Relaxed structures: Pb5Se3Te2

Hydrostatic pressure was applied to Pb5Se3Te2. The atoms and the lattice relaxed at each pressure.

Pb5Se3Te2 (Immm), relaxed in r2SCAN+rVV10 (our DFT code):
{"group": "Immm", "cell": {"a": 4.438, "b": 6.299, "c": 22.199}, "sites": [["Pb", "2a", 0, 0, 0], ["Pb", "4i", 0, 0, 0.2091], ["Pb", "4i", 0, 0, 0.4022], ["Se", "2d", 0, 0.5, 0], ["Se", "4j", 0, 0.5, 0.1965], ["Te", "4j", 0, 0.5, 0.396]]}

Pb5Se3Te2 (Immm), at 1 GPa, relaxed in r2SCAN (our DFT code):
{"group": "Immm", "cell": {"a": 4.438, "b": 6.297, "c": 22.185}, "sites": [["Pb", "2a", 0, 0, 0], ["Pb", "4i", 0, 0, 0.209], ["Pb", "4i", 0, 0, 0.4022], ["Se", "2d", 0, 0.5, 0], ["Se", "4j", 0, 0.5, 0.1965], ["Te", "4j", 0, 0.5, 0.3961]]}

Pb5Se3Te2 (Immm), at 1 GPa, relaxed in PBEsol (our DFT code):
{"group": "Immm", "cell": {"a": 4.382, "b": 6.214, "c": 21.908}, "sites": [["Pb", "2a", 0, 0, 0], ["Pb", "4i", 0, 0, 0.2093], ["Pb", "4i", 0, 0, 0.4024], ["Se", "2d", 0, 0.5, 0], ["Se", "4j", 0, 0.5, 0.1959], ["Te", "4j", 0, 0.5, 0.3958]]}

Pb5Se3Te2 (Immm), at 1 GPa, relaxed in r2SCAN+rVV10 (our DFT code):
{"group": "Immm", "cell": {"a": 4.412, "b": 6.257, "c": 22.048}, "sites": [["Pb", "2a", 0, 0, 0], ["Pb", "4i", 0, 0, 0.2092], ["Pb", "4i", 0, 0, 0.4023], ["Se", "2d", 0, 0.5, 0], ["Se", "4j", 0, 0.5, 0.1962], ["Te", "4j", 0, 0.5, 0.3959]]}

Pb5Se3Te2 (Immm), at 1 GPa, relaxed in LDA (CP2K):
{"group": "Immm", "cell": {"a": 4.322, "b": 6.123, "c": 21.568}, "sites": [["Pb", "2a", 0, 0, 0], ["Pb", "4i", 0, 0, 0.2093], ["Pb", "4i", 0, 0, 0.4024], ["Se", "2d", 0, 0.5, 0], ["Se", "4j", 0, 0.5, 0.1958], ["Te", "4j", 0, 0.5, 0.3957]]}

Pb5Se3Te2 (Immm), at 2 GPa, relaxed in r2SCAN (our DFT code):
{"group": "Immm", "cell": {"a": 4.411, "b": 6.257, "c": 22.042}, "sites": [["Pb", "2a", 0, 0, 0], ["Pb", "4i", 0, 0, 0.2091], ["Pb", "4i", 0, 0, 0.4023], ["Se", "2d", 0, 0.5, 0], ["Se", "4j", 0, 0.5, 0.1962], ["Te", "4j", 0, 0.5, 0.3959]]}

Pb5Se3Te2 (Immm), at 2 GPa, relaxed in PBEsol (our DFT code):
{"group": "Immm", "cell": {"a": 4.357, "b": 6.177, "c": 21.772}, "sites": [["Pb", "2a", 0, 0, 0], ["Pb", "4i", 0, 0, 0.2094], ["Pb", "4i", 0, 0, 0.4025], ["Se", "2d", 0, 0.5, 0], ["Se", "4j", 0, 0.5, 0.1956], ["Te", "4j", 0, 0.5, 0.3956]]}

Pb5Se3Te2 (Immm), at 2 GPa, relaxed in r2SCAN+rVV10 (our DFT code):
{"group": "Immm", "cell": {"a": 4.387, "b": 6.219, "c": 21.914}, "sites": [["Pb", "2a", 0, 0, 0], ["Pb", "4i", 0, 0, 0.2093], ["Pb", "4i", 0, 0, 0.4024], ["Se", "2d", 0, 0.5, 0], ["Se", "4j", 0, 0.5, 0.1959], ["Te", "4j", 0, 0.5, 0.3957]]}

Pb5Se3Te2 (Immm), at 2 GPa, relaxed in LDA (CP2K):
{"group": "Immm", "cell": {"a": 4.3, "b": 6.088, "c": 21.44}, "sites": [["Pb", "2a", 0, 0, 0], ["Pb", "4i", 0, 0, 0.2094], ["Pb", "4i", 0, 0, 0.4025], ["Se", "2d", 0, 0.5, 0], ["Se", "4j", 0, 0.5, 0.1955], ["Te", "4j", 0, 0.5, 0.3956]]}

Pb5Se3Te2 (Immm), at 4 GPa, relaxed in r2SCAN (our DFT code):
{"group": "Immm", "cell": {"a": 4.364, "b": 6.185, "c": 21.795}, "sites": [["Pb", "2a", 0, 0, 0], ["Pb", "4i", 0, 0, 0.2093], ["Pb", "4i", 0, 0, 0.4025], ["Se", "2d", 0, 0.5, 0], ["Se", "4j", 0, 0.5, 0.1957], ["Te", "4j", 0, 0.5, 0.3957]]}

Pb5Se3Te2 (Immm), at 4 GPa, relaxed in PBEsol (our DFT code):
{"group": "Immm", "cell": {"a": 4.317, "b": 6.107, "c": 21.505}, "sites": [["Pb", "2a", 0, 0, 0], ["Pb", "4i", 0, 0, 0.2098], ["Pb", "4i", 0, 0, 0.4027], ["Se", "2d", 0, 0.5, 0], ["Se", "4j", 0, 0.5, 0.195], ["Te", "4j", 0, 0.5, 0.3953]]}

Pb5Se3Te2 (Immm), at 4 GPa, relaxed in r2SCAN+rVV10 (our DFT code):
{"group": "Immm", "cell": {"a": 4.342, "b": 6.151, "c": 21.675}, "sites": [["Pb", "2a", 0, 0, 0], ["Pb", "4i", 0, 0, 0.2095], ["Pb", "4i", 0, 0, 0.4026], ["Se", "2d", 0, 0.5, 0], ["Se", "4j", 0, 0.5, 0.1954], ["Te", "4j", 0, 0.5, 0.3955]]}

Pb5Se3Te2 (Immm), at 4 GPa, relaxed in LDA (CP2K):
{"group": "Immm", "cell": {"a": 4.256, "b": 6.025, "c": 21.233}, "sites": [["Pb", "2a", 0, 0, 0], ["Pb", "4i", 0, 0, 0.2096], ["Pb", "4i", 0, 0, 0.4026], ["Se", "2d", 0, 0.5, 0], ["Se", "4j", 0, 0.5, 0.1951], ["Te", "4j", 0, 0.5, 0.3954]]}
